Relaxed structures: La6OsI10

One point defect at a time was put into La6OsI10: Os-on-I antisite (site 4 of 5); La vacancy (site 2 of 3); Os interstitial. The perfect cell has 34 atoms. Its lattice was held, and the atoms relaxed.

La6OsI10 (P-1), relaxed in HSE06:
{"group": "P-1", "cell": {"a": 8.196, "b": 10.001, "c": 10.346, "alpha": 107.64, "beta": 96.96, "gamma": 105.0}, "sites": [["I", "2i", 0.0874, 0.3724, 0.825], ["I", "2i", 0.2141, 0.7432, 0.6556], ["I", "2i", 0.2526, 0.0839, 0.4547], ["I", "2i", 0.3433, 0.4563, 0.2719], ["I", "2i", 0.4516, 0.8162, 0.0851], ["La", "2i", 0.0347, 0.733, 0.9223], ["La", "2i", 0.1256, 0.0494, 0.755], ["La", "2i", 0.3586, 0.1344, 0.1757], ["Os", "1a", 0, 0, 0]]}

La6OsI10 (P-1), relaxed in PBEsol:
{"group": "P-1", "cell": {"a": 7.99, "b": 9.781, "c": 10.045, "alpha": 108.09, "beta": 97.34, "gamma": 105.9}, "sites": [["I", "2i", 0.0867, 0.3735, 0.8176], ["I", "2i", 0.2025, 0.7311, 0.6437], ["I", "2i", 0.2685, 0.0868, 0.4616], ["I", "2i", 0.3612, 0.4718, 0.2765], ["I", "2i", 0.4493, 0.8153, 0.0897], ["La", "2i", 0.0308, 0.7228, 0.9188], ["La", "2i", 0.1232, 0.0453, 0.7494], ["La", "2i", 0.3693, 0.1417, 0.1788], ["Os", "1a", 0, 0, 0]]}

La6OsI10 (P-1), relaxed in r2SCAN:
{"group": "P-1", "cell": {"a": 8.176, "b": 9.964, "c": 10.286, "alpha": 108.09, "beta": 97.4, "gamma": 105.46}, "sites": [["I", "2i", 0.0875, 0.373, 0.8214], ["I", "2i", 0.2044, 0.7347, 0.6477], ["I", "2i", 0.2628, 0.088, 0.4602], ["I", "2i", 0.3553, 0.4656, 0.2757], ["I", "2i", 0.4505, 0.8152, 0.0874], ["La", "2i", 0.031, 0.7293, 0.9205], ["La", "2i", 0.123, 0.0464, 0.7518], ["La", "2i", 0.3648, 0.1387, 0.1783], ["Os", "1a", 0, 0, 0]]}

A neutral Os-on-I antisite (site 4 of 5) in La6OsI10 (P-1), 34-atom cell, spin-polarized, relaxed in HSE06:
34
Lattice="5.5126 9.7133 0.1594 3.9915 -5.9336 -9.6547 -6.8874 3.621 -9.6494" pbc="T T T"
Os -2.555 -0.818 -16.921
La 1.658 6.478 -16.732
I 4.263 6.108 -14.75
I 0.132 4.56 -14.053
I -3.976 2.491 -13.016
I 4.236 2.393 -12.805
I 0.152 0.273 -12.173
La 2.574 5.029 -11.98
La -1 3.056 -11.356
I 1.277 7.913 -11.412
La 7.218 3.174 -11.18
I 4.129 -1.561 -11.042
I -2.778 5.77 -10.435
I 5.327 5.864 -10.372
La -0.209 10.921 -10.425
La 2.443 1.461 -10.249
Os 1.286 3.75 -9.59
I -2.68 1.426 -8.949
La 0.212 6.073 -8.917
La 2.617 -3.287 -8.759
I 5.498 1.811 -8.651
I -1.372 9.268 -7.953
La -4.318 4.189 -7.862
La 3.599 4.441 -7.82
I 1.537 -0.332 -7.645
La 0.028 2.464 -7.231
I 2.513 7.246 -7.011
I -1.51 5.119 -6.249
I 6.347 5.116 -6.102
I 2.409 3.034 -5.126
I -1.28 0.961 -4.302
I 4.233 6.31 -2.534
La 1.102 1.326 -2.119
Os 0.062 0.085 -0.165

A neutral Os-on-I antisite (site 4 of 5) in La6OsI10 (P-1), 34-atom cell, spin-polarized, relaxed in PBEsol:
34
Lattice="5.2969 9.415 0.0587 3.9981 -5.7499 -9.3013 -6.6843 3.6417 -9.2886" pbc="T T T"
Os -2.321 -0.668 -16.187
La 1.672 6.382 -16.113
I 4.309 5.992 -14.235
I 0.083 4.518 -13.66
I -3.861 2.502 -12.664
I 4.151 2.301 -12.487
I 0.117 0.272 -11.842
La 2.552 4.937 -11.657
I 1.272 7.805 -11.154
La -1.005 3.037 -11.005
La 7.024 3.085 -10.862
I 4.078 -1.453 -10.76
I -2.66 5.781 -10.123
I 5.24 5.788 -10.088
La -0.232 10.664 -10.143
La 2.407 1.392 -9.938
Os 1.278 3.723 -9.285
I -2.586 1.409 -8.611
La 0.233 6.088 -8.611
La 2.69 -3.145 -8.392
I 5.371 1.731 -8.351
I -1.368 9.027 -7.668
La -4.1 4.189 -7.559
La 3.59 4.393 -7.566
I 1.371 -0.323 -7.395
La 0.028 2.496 -6.937
I 2.537 7.181 -6.728
I -1.383 5.158 -5.919
I 6.236 5.018 -5.824
I 2.464 2.938 -4.914
I -1.28 0.923 -4.247
I 3.979 6.031 -2.522
La 1.113 1.321 -2.149
Os 0.078 0.069 -0.17

A neutral Os-on-I antisite (site 4 of 5) in La6OsI10 (P-1), 34-atom cell, spin-polarized, relaxed in r2SCAN:
34
Lattice="5.4633 9.6359 0.0684 4.054 -5.8538 -9.5251 -6.835 3.6857 -9.5233" pbc="T T T"
Os -2.425 -0.7 -16.655
La 1.73 6.563 -16.529
I 4.331 6.172 -14.534
I 0.121 4.611 -13.956
I -3.933 2.515 -12.937
I 4.247 2.39 -12.77
I 0.134 0.294 -12.115
La 2.564 5.012 -11.831
I 1.327 7.967 -11.35
La -0.987 3.108 -11.259
La 7.222 3.192 -11.155
I 4.172 -1.499 -10.984
La -0.212 10.901 -10.394
I -2.744 5.85 -10.327
I 5.354 5.906 -10.31
La 2.483 1.422 -10.2
Os 1.318 3.796 -9.505
I -2.637 1.477 -8.825
La 0.236 6.208 -8.796
La 2.714 -3.218 -8.627
I 5.534 1.82 -8.587
I -1.347 9.255 -7.872
La -4.241 4.248 -7.721
La 3.654 4.475 -7.749
I 1.448 -0.331 -7.609
La 0.106 2.567 -7.204
I 2.589 7.309 -6.905
I -1.443 5.208 -6.107
I 6.372 5.156 -6.013
I 2.513 3.01 -5.061
I -1.27 0.959 -4.347
I 4.133 6.2 -2.576
La 1.121 1.31 -2.156
Os 0.071 0.065 -0.205

A neutral La vacancy (site 2 of 3) in La6OsI10 (P-1), 34-atom cell, spin-polarized, relaxed in HSE06:
33
Lattice="5.5126 9.7133 0.1594 3.9915 -5.9336 -9.6547 -6.8874 3.621 -9.6494" pbc="T T T"
Os 2.613 7.384 -19.131
La 1.485 6.007 -16.794
I -1.632 1.1 -16.671
I 3.973 6.511 -14.888
I -0.048 4.586 -14.059
I -4.058 2.417 -12.972
I 4.208 2.509 -12.805
I 0.128 0.312 -12.243
La -1.054 3.069 -11.536
I 3.931 -1.728 -11.251
La 6.991 3.105 -11.245
I 1.147 8.062 -11.231
I -2.774 5.73 -10.469
La 2.464 1.481 -10.352
La -0.286 10.948 -10.28
I 5.404 5.752 -10.143
Os 1.171 3.524 -9.256
I -2.767 1.619 -8.962
La 0.297 6.022 -8.958
La 2.862 -3.656 -8.855
I 5.395 1.65 -8.655
I 1.444 -0.523 -7.979
La -4.456 4.286 -7.887
I -1.366 9.054 -7.883
La 3.733 4.363 -7.653
La 0.108 2.374 -7.336
I 2.563 7.135 -6.965
I -1.518 5.041 -6.373
I 6.723 4.955 -6.088
I 2.501 2.875 -5.103
I -1.268 0.838 -4.319
I 4.206 6.312 -2.498
La 1.15 1.324 -2.235

A neutral La vacancy (site 2 of 3) in La6OsI10 (P-1), 34-atom cell, spin-polarized, relaxed in PBEsol:
33
Lattice="5.2969 9.415 0.0587 3.9981 -5.7499 -9.3013 -6.6843 3.6417 -9.2886" pbc="T T T"
Os 2.604 7.294 -18.522
La 1.504 5.947 -16.216
I -1.416 1.311 -16.03
I 3.977 6.419 -14.322
I 0.034 4.577 -13.584
I -3.933 2.422 -12.625
I 4.077 2.458 -12.525
I 0.081 0.251 -11.848
La -1.029 3.02 -11.152
I 1.169 7.898 -10.985
I 3.896 -1.588 -10.94
La 6.811 2.99 -10.95
I -2.669 5.695 -10.13
La 2.443 1.415 -10.046
La -0.295 10.674 -10.031
I 5.265 5.657 -9.937
Os 1.16 3.475 -8.953
La 0.29 5.979 -8.662
I -2.678 1.619 -8.592
La 2.872 -3.452 -8.518
I 5.28 1.591 -8.374
I 1.441 -0.509 -7.632
La -4.281 4.307 -7.558
I -1.329 8.829 -7.616
La 3.701 4.324 -7.436
La 0.115 2.346 -6.997
I 2.564 7.081 -6.725
I -1.417 5.015 -6.037
I 6.587 4.866 -5.859
I 2.557 2.81 -4.891
I -1.303 0.837 -4.261
I 3.984 6.015 -2.541
La 1.131 1.296 -2.222

A neutral La vacancy (site 2 of 3) in La6OsI10 (P-1), 34-atom cell, spin-polarized, relaxed in r2SCAN:
33
Lattice="5.4633 9.6359 0.0684 4.054 -5.8538 -9.5251 -6.835 3.6857 -9.5233" pbc="T T T"
Os 2.676 7.454 -18.972
La 1.559 6.085 -16.617
I -1.491 1.277 -16.432
I 4.064 6.584 -14.706
I 0.038 4.643 -13.915
I -4.033 2.456 -12.898
I 4.194 2.537 -12.77
I 0.112 0.312 -12.143
La -1.043 3.092 -11.433
I 3.979 -1.633 -11.166
La 6.99 3.103 -11.203
I 1.195 8.056 -11.202
I -2.732 5.79 -10.376
La 2.482 1.505 -10.277
La -0.289 10.922 -10.257
I 5.407 5.78 -10.128
Os 1.195 3.551 -9.165
La 0.335 6.059 -8.88
I -2.738 1.649 -8.827
La 2.928 -3.556 -8.732
I 5.417 1.658 -8.586
I 1.472 -0.497 -7.858
La -4.394 4.358 -7.767
I -1.338 9.036 -7.818
La 3.784 4.406 -7.593
La 0.139 2.411 -7.223
I 2.625 7.192 -6.892
I -1.459 5.096 -6.237
I 6.756 4.99 -6.02
I 2.588 2.886 -5.025
I -1.307 0.854 -4.337
I 4.123 6.204 -2.582
La 1.142 1.316 -2.252

A neutral Os interstitial in La6OsI10 (P-1), 34-atom cell, spin-polarized, relaxed in HSE06:
35
Lattice="5.5126 9.7133 0.1594 3.9915 -5.9336 -9.6547 -6.8874 3.621 -9.6494" pbc="T T T"
La 1.081 5.463 -16.57
I -1.571 1.213 -16.526
I 3.703 6.416 -14.711
I -0.229 4.908 -13.583
I -3.925 2.479 -12.859
I 4.258 2.588 -12.818
I 0.037 0.496 -12.358
La 2.51 5.099 -11.789
I 3.84 -1.621 -11.495
La -1.09 3.1 -11.07
I 1.384 8.001 -11.071
La 7.092 3.272 -10.914
I 5.378 6.119 -10.515
La 2.406 1.415 -10.393
La -0.192 11.169 -10.172
I -2.73 5.825 -10.144
Os -6.756 3.737 -9.604
Os 1.406 3.716 -9.523
La 2.893 -3.238 -8.816
I 5.196 1.244 -8.772
I -2.738 1.647 -8.599
La 0.429 6.06 -8.646
I 1.121 -0.459 -8.051
Os 7.546 3.985 -7.987
La -4.64 4.289 -7.794
La 4.319 4.333 -7.846
I -0.907 9.026 -7.746
La 0.326 2.473 -7.155
I 2.853 7.004 -6.864
I -1.488 4.947 -6.213
I 6.632 5.518 -5.909
I 2.864 2.856 -5.246
I -1.076 0.855 -4.281
La 1.336 1.461 -2.205
I 4.221 6.404 -2.182

A neutral Os interstitial in La6OsI10 (P-1), 34-atom cell, spin-polarized, relaxed in PBEsol (doubtful):
35
Lattice="5.2969 9.415 0.0587 3.9981 -5.7499 -9.3013 -6.6843 3.6417 -9.2886" pbc="T T T"
La 1.223 5.722 -15.971
I -1.403 1.392 -15.942
I 3.805 6.448 -14.172
I -0.138 4.49 -13.297
I -3.803 2.41 -12.506
I 4.194 2.49 -12.496
I 0.073 0.369 -11.903
La 2.473 4.96 -11.473
I 3.959 -1.456 -11.292
I 1.33 7.855 -10.812
La -1.071 2.972 -10.696
La 6.942 3.232 -10.659
I 5.25 6.06 -10.273
La 2.432 1.342 -10.015
I -2.587 5.778 -9.911
La -0.242 10.783 -9.922
Os -6.53 3.713 -9.292
Os 1.406 3.663 -9.186
La 2.869 -2.911 -8.636
I 5.223 1.273 -8.439
La 0.417 6.027 -8.354
I -2.672 1.617 -8.213
Os 7.277 4.269 -7.795
I 1.104 -0.415 -7.61
La -4.475 4.32 -7.594
La 4.277 4.321 -7.577
I -1.095 8.857 -7.454
La 0.305 2.512 -6.827
I 2.843 6.97 -6.598
I -1.516 4.971 -5.953
I 6.446 4.913 -5.265
I 2.88 2.737 -5.007
I -1.132 0.856 -4.211
I 3.942 6.136 -2.262
La 1.34 1.394 -2.249

A neutral Os interstitial in La6OsI10 (P-1), 34-atom cell, spin-polarized, relaxed in r2SCAN:
35
Lattice="5.4633 9.6359 0.0684 4.054 -5.8538 -9.5251 -6.835 3.6857 -9.5233" pbc="T T T"
La 1.225 5.662 -16.422
I -1.434 1.35 -16.313
I 3.819 6.558 -14.535
I -0.178 4.796 -13.564
I -3.893 2.51 -12.797
I 4.257 2.577 -12.772
I 0.046 0.449 -12.2
La 2.529 5.101 -11.72
I 3.923 -1.553 -11.381
I 1.369 8.021 -11.056
La -1.075 3.098 -10.982
La 7.098 3.292 -10.904
I 5.384 6.164 -10.481
La 2.441 1.436 -10.274
La -0.196 11.103 -10.155
I -2.67 5.882 -10.1
Os -6.653 3.725 -9.512
Os 1.428 3.747 -9.436
La 2.9 -3.112 -8.679
I 5.252 1.283 -8.658
La 0.461 6.104 -8.572
I -2.69 1.654 -8.476
Os 7.531 4.109 -8.009
I 1.161 -0.404 -7.858
La 4.386 4.396 -7.756
La -4.563 4.338 -7.728
I -0.966 9.015 -7.674
La 0.346 2.549 -7.043
I 2.907 7.088 -6.805
I -1.468 5.031 -6.099
I 6.696 5.446 -5.71
I 2.901 2.915 -5.128
I -1.126 0.868 -4.29
I 4.117 6.303 -2.285
La 1.337 1.435 -2.235
